Crystal record: PbTaNb2O6 (Amm2)

PbTaNb2O6 was modelled from BaTaNb2O6 (Cm; itself made from BaNb3O6 by substitution) by replacing Ba by Pb.

Method
The geometry is from LDA (420 eV cutoff) under symmetry constraints. Values from the machine-learned potential MACE-MPA-0 follow a separate relaxation.

Computing times, on virtual CPUs of a shared Intel Xeon (Granite Rapids) server
Method | k-points | One run
LDA | 11×5×5 | 26 s on 1 CPU
r2SCAN | 11×5×5 | 71 s on 1 CPU
MACE-MPA-0 | n/a | under 1 s on 1 CPU
One run is the wall time to compute the 10-atom cell from scratch, at fixed geometry with those k-points, plus any analysis of its bands, orbitals and charges, which differs between methods.

A machine-learned potential finds that this structure, once disturbed, distorts and gains at least 10 meV per atom. The density of states is a broadened average over interpolated bands, and can be 20% or more from the value at the Fermi level itself.

Structure
data_PbTaNb2O6
_symmetry_space_group_name_H-M 'Amm2'
_symmetry_Int_Tables_number 38
_cell_length_a 2.842
_cell_length_b 11.914
_cell_length_c 7.316
_cell_angle_alpha 90
_cell_angle_beta 90
_cell_angle_gamma 90
loop_
_atom_site_label
_atom_site_fract_x
_atom_site_fract_y
_atom_site_fract_z
O1 0 0.1064 0.3222
O2 0 0.307 0.4876
O3 0.5 0.3915 0.1582
Nb1 0 0.2599 0.2363
Pb1 0.5 0 0.0677
Ta1 0 0 0.5237

Properties
Property | Method and value
Formation energy (eV/atom) | LDA gives −2.273, MACE-MPA-0 gives −2.057
Volume per atom (Å³) | LDA gives 12.38, MACE-MPA-0 gives 13.47
Density of states at E_F (states/eV per atom) | LDA gives 0.34

It has no band gap in LDA, and the states at the Fermi level are mainly Nb d and Ta d. With 15×7×7 k-points in place of 11×5×5, LDA gives a density of states at E_F of 0.28 states/eV per atom.

Stability
At 0 K, MACE-MPA-0 finds almost no stiffness against one strain.